Relaxed structures: In3BP4

Hydrostatic pressure was applied to In3BP4. The atoms and the lattice relaxed at each pressure.

In3BP4 (P-43m), at 0.5 GPa, relaxed in PBEsol (VASP):
{"group": "P-43m", "cell": {"a": 5.522}, "sites": [["B", "1b", 0.5, 0.5, 0.5], ["In", "3d", 0, 0, 0.5], ["P", "4e", 0.2865, 0.2865, 0.2865]]}

In3BP4 (P-43m), at 1 GPa, relaxed in PBEsol (VASP):
{"group": "P-43m", "cell": {"a": 5.511}, "sites": [["B", "1b", 0.5, 0.5, 0.5], ["In", "3d", 0, 0, 0.5], ["P", "4e", 0.2865, 0.2865, 0.2865]]}

In3BP4 (P-43m), at 1.5 GPa, relaxed in PBEsol (VASP):
{"group": "P-43m", "cell": {"a": 5.501}, "sites": [["B", "1b", 0.5, 0.5, 0.5], ["In", "3d", 0, 0, 0.5], ["P", "4e", 0.2865, 0.2865, 0.2865]]}

In3BP4 (P-43m), at 2 GPa, relaxed in PBEsol (VASP):
{"group": "P-43m", "cell": {"a": 5.49}, "sites": [["B", "1b", 0.5, 0.5, 0.5], ["In", "3d", 0, 0, 0.5], ["P", "4e", 0.2865, 0.2865, 0.2865]]}
